GeSc2S2Te2 (R3m)

This crystal was modelled from GeSb2S2Te2 (R3m; itself made from GeSb2Te4 by substitution) by replacing Sb by Sc.

Method
rev-vdW-DF2: plane-wave DFT (VASP), gave the structure

Computing times, on virtual CPUs of a shared server
Method | k-points | One run
rev-vdW-DF2 (VASP) | 11×11×11 | 2.6 min on 12 CPUs
One run is the wall time to compute the 7-atom cell from scratch, at fixed geometry with those k-points, plus any analysis of its bands, orbitals and charges, which differs between methods.

The cell's proportions changed by 31% as it relaxed. The density of states is a broadened average over interpolated bands, and can be 20% or more from the value at the Fermi level itself.

Structure
data_GeSc2S2Te2
_symmetry_space_group_name_H-M 'R3m'
_symmetry_Int_Tables_number 160
_cell_length_a 3.715
_cell_length_b 3.715
_cell_length_c 46.207
_cell_angle_alpha 90
_cell_angle_beta 90
_cell_angle_gamma 120
loop_
_atom_site_label
_atom_site_fract_x
_atom_site_fract_y
_atom_site_fract_z
S1 0 0 0.5651
S2 0 0 0.2959
Ge1 0 0 0.9908
Sc1 0 0 0.8734
Sc2 0 0 0.1403
Te1 0 0 0.4352
Te2 0 0 0.6993

Properties
Method | Volume per atom (Å³) | Density of states at E_F (states/eV per atom)
rev-vdW-DF2 | 26.29 | 0.85

It has no band gap in rev-vdW-DF2, and the states at the Fermi level are mainly Sc d and Te p.